Relaxed structures: MgAg11Bi4Se16

A second Mg atom was put on Ag sites at different distances from the first, in Mg-doped Ag3BiSe4. All runs used one cell of 32 atoms, in which the atoms and the lattice relaxed.

MgAg11Bi4Se16 (I-4m2), relaxed in r2SCAN:
{"group": "I-4m2", "cell": {"a": 8.64, "c": 24.371}, "sites": [["Ag", "2b", 0, 0, 0.5], ["Ag", "2c", 0, 0.5, 0.25], ["Ag", "2d", 0, 0.5, 0.75], ["Ag", "16j", 0.2483, 0.2514, 0.6255], ["Bi", "4e", 0, 0, 0.2515], ["Bi", "4f", 0, 0.5, 0.5019], ["Mg", "2a", 0, 0, 0], ["Se", "8i", 0, 0.2408, 0.064], ["Se", "8i", 0, 0.2412, 0.5655], ["Se", "8i", 0, 0.2545, 0.8134], ["Se", "8i", 0, 0.2586, 0.3149]]}

MgAg11Bi4Se16 (I-4m2), relaxed in PBEsol:
{"group": "I-4m2", "cell": {"a": 8.582, "c": 23.874}, "sites": [["Ag", "2b", 0, 0, 0.5], ["Ag", "2c", 0, 0.5, 0.25], ["Ag", "2d", 0, 0.5, 0.75], ["Ag", "16j", 0.2479, 0.2502, 0.6256], ["Bi", "4e", 0, 0, 0.2504], ["Bi", "4f", 0, 0.5, 0.5023], ["Mg", "2a", 0, 0, 0], ["Se", "8i", 0, 0.2357, 0.5665], ["Se", "8i", 0, 0.2407, 0.0658], ["Se", "8i", 0, 0.261, 0.8151], ["Se", "8i", 0, 0.2616, 0.3154]]}

MgAg11Bi4Se16 (I-4m2), relaxed in r2SCAN+SOC:
{"group": "I-4m2", "cell": {"a": 8.638, "c": 24.392}, "sites": [["Ag", "2b", 0, 0, 0.5], ["Ag", "2c", 0, 0.5, 0.25], ["Ag", "2d", 0, 0.5, 0.75], ["Ag", "16j", 0.2484, 0.2514, 0.6255], ["Bi", "4e", 0, 0, 0.2515], ["Bi", "4f", 0, 0.5, 0.5019], ["Mg", "2a", 0, 0, 0], ["Se", "8i", 0, 0.2398, 0.0643], ["Se", "8i", 0, 0.2407, 0.5657], ["Se", "8i", 0, 0.2553, 0.8135], ["Se", "8i", 0, 0.2593, 0.315]]}

MgAg5Bi2Se8 (P1), close pair, relaxed in r2SCAN:
32
Lattice="-6.1188 -6.117 -0.0042 -6.1281 6.1264 -0.0106 -0.01 -6.1153 -12.1709" pbc="T T T"
Bi -9.2 -3.079 -12.138
Se -4.694 -1.47 -10.659
Se -1.428 -4.682 -10.561
Se -7.556 -4.635 -10.611
Se -4.654 -7.612 -10.534
Ag -9.204 -6.081 -9.239
Mg -6.108 -9.209 -9.11
Ag -6.12 -3.076 -9.123
Ag -3.071 -6.15 -9.013
Se -7.704 -7.7 -7.741
Se -10.681 -4.555 -7.661
Se -4.515 -4.489 -7.627
Se -7.66 -1.597 -7.625
Bi -6.103 -6.115 -6.142
Ag -2.962 -3.062 -6.052
Ag -9.218 -3.024 -6.069
Bi -6.16 0.016 -6.05
Se -7.681 -4.566 -4.585
Se -4.531 -1.554 -4.57
Se -10.711 -1.546 -4.527
Se -7.709 1.587 -4.44
Ag -6.146 -3.026 -3.133
Ag -3.105 0.064 -3.09
Ag -9.241 0.004 -3.033
Ag -6.132 3.104 -2.995
Se -7.618 -1.472 -1.65
Se -4.708 -4.62 -1.584
Se -1.543 -1.431 -1.554
Se -4.644 1.506 -1.574
Bi -9.159 -3.048 -0.045
Ag -6.122 -0.056 -0.04
Mg -0.011 -0.009 -0.026

MgAg5Bi2Se8 (P1), close pair, relaxed in PBEsol:
32
Lattice="-6.0598 -6.0726 -0.0033 -6.0691 6.0819 -0.0097 -0.0084 -6.0708 -11.9908" pbc="T T T"
Bi -9.101 -3.065 -11.962
Se -4.65 -1.465 -10.459
Se -4.6 -7.516 -10.374
Se -7.44 -4.635 -10.442
Se -1.44 -4.647 -10.389
Ag -9.112 -6.028 -9.122
Mg -6.054 -9.117 -8.96
Ag -6.071 -3.055 -8.98
Ag -3.047 -6.084 -8.869
Se -7.663 -7.61 -7.613
Se -10.542 -4.519 -7.56
Se -4.464 -4.433 -7.523
Se -7.639 -1.622 -7.546
Bi -6.047 -6.056 -6.007
Ag -9.143 -3.008 -5.983
Ag -2.943 -3.024 -5.976
Bi -6.104 -0.003 -5.97
Se -7.657 -4.483 -4.468
Se -4.47 -1.578 -4.469
Se -10.565 -1.57 -4.417
Se -7.658 1.602 -4.38
Ag -6.086 -3.007 -3.067
Ag -9.124 0.008 -2.998
Ag -3.075 0.044 -3.041
Ag -6.068 3.058 -2.969
Se -4.657 -4.604 -1.601
Se -7.501 -1.421 -1.642
Se -1.513 -1.435 -1.581
Se -4.628 1.459 -1.581
Bi -9.074 -3.023 -0.063
Ag -6.04 -0.062 -0.033
Mg -0.015 -0.013 -0.027

MgAg5Bi2Se8 (P-42m), middle pair, relaxed in r2SCAN:
{"group": "P-42m", "cell": {"a": 6.117, "c": 12.202}, "sites": [["Ag", "1b", 0.5, 0.5, 0.5], ["Ag", "4m", 0, 0.5, 0.2518], ["Bi", "1c", 0, 0, 0.5], ["Bi", "1d", 0.5, 0.5, 0], ["Mg", "1a", 0, 0, 0], ["Se", "4n", 0.2382, 0.2382, 0.1297], ["Se", "4n", 0.2563, 0.2563, 0.6274]]}

MgAg5Bi2Se8 (P-42m), middle pair, relaxed in PBEsol:
{"group": "P-42m", "cell": {"a": 6.09, "c": 11.925}, "sites": [["Ag", "1b", 0.5, 0.5, 0.5], ["Ag", "4m", 0, 0.5, 0.2524], ["Bi", "1c", 0, 0, 0.5], ["Bi", "1d", 0.5, 0.5, 0], ["Mg", "1a", 0, 0, 0], ["Se", "4n", 0.2377, 0.2377, 0.1335], ["Se", "4n", 0.2609, 0.2609, 0.6296]]}

MgAg5Bi2Se8 (I-4m2), far pair, relaxed in r2SCAN:
{"group": "I-4m2", "cell": {"a": 8.642, "c": 24.449}, "sites": [["Ag", "2b", 0, 0, 0.5], ["Ag", "2c", 0, 0.5, 0.25], ["Ag", "16j", 0.247, 0.2507, 0.625], ["Bi", "4e", 0, 0, 0.2539], ["Bi", "4f", 0, 0.5, 0.5005], ["Mg", "2a", 0, 0, 0], ["Mg", "2d", 0, 0.5, 0.75], ["Se", "8i", 0, 0.2381, 0.0644], ["Se", "8i", 0, 0.2428, 0.5644], ["Se", "8i", 0, 0.2571, 0.8128], ["Se", "8i", 0, 0.2614, 0.3162]]}

MgAg5Bi2Se8 (I-4m2), far pair, relaxed in PBEsol:
{"group": "I-4m2", "cell": {"a": 8.602, "c": 23.903}, "sites": [["Ag", "2b", 0, 0, 0.5], ["Ag", "2c", 0, 0.5, 0.25], ["Ag", "16j", 0.2475, 0.2488, 0.625], ["Bi", "4e", 0, 0, 0.2528], ["Bi", "4f", 0, 0.5, 0.5017], ["Mg", "2a", 0, 0, 0], ["Mg", "2d", 0, 0.5, 0.75], ["Se", "8i", 0, 0.2364, 0.5659], ["Se", "8i", 0, 0.2396, 0.0657], ["Se", "8i", 0, 0.259, 0.8153], ["Se", "8i", 0, 0.2643, 0.3164]]}

MgAg5Bi2Se8 (I-4m2), far pair, relaxed in r2SCAN+SOC:
{"group": "I-4m2", "cell": {"a": 8.643, "c": 24.457}, "sites": [["Ag", "2b", 0, 0, 0.5], ["Ag", "2c", 0, 0.5, 0.25], ["Ag", "16j", 0.247, 0.2506, 0.625], ["Bi", "4e", 0, 0, 0.2537], ["Bi", "4f", 0, 0.5, 0.5004], ["Mg", "2a", 0, 0, 0], ["Mg", "2d", 0, 0.5, 0.75], ["Se", "8i", 0, 0.2372, 0.0647], ["Se", "8i", 0, 0.2421, 0.5646], ["Se", "8i", 0, 0.2583, 0.8131], ["Se", "8i", 0, 0.2618, 0.3163]]}
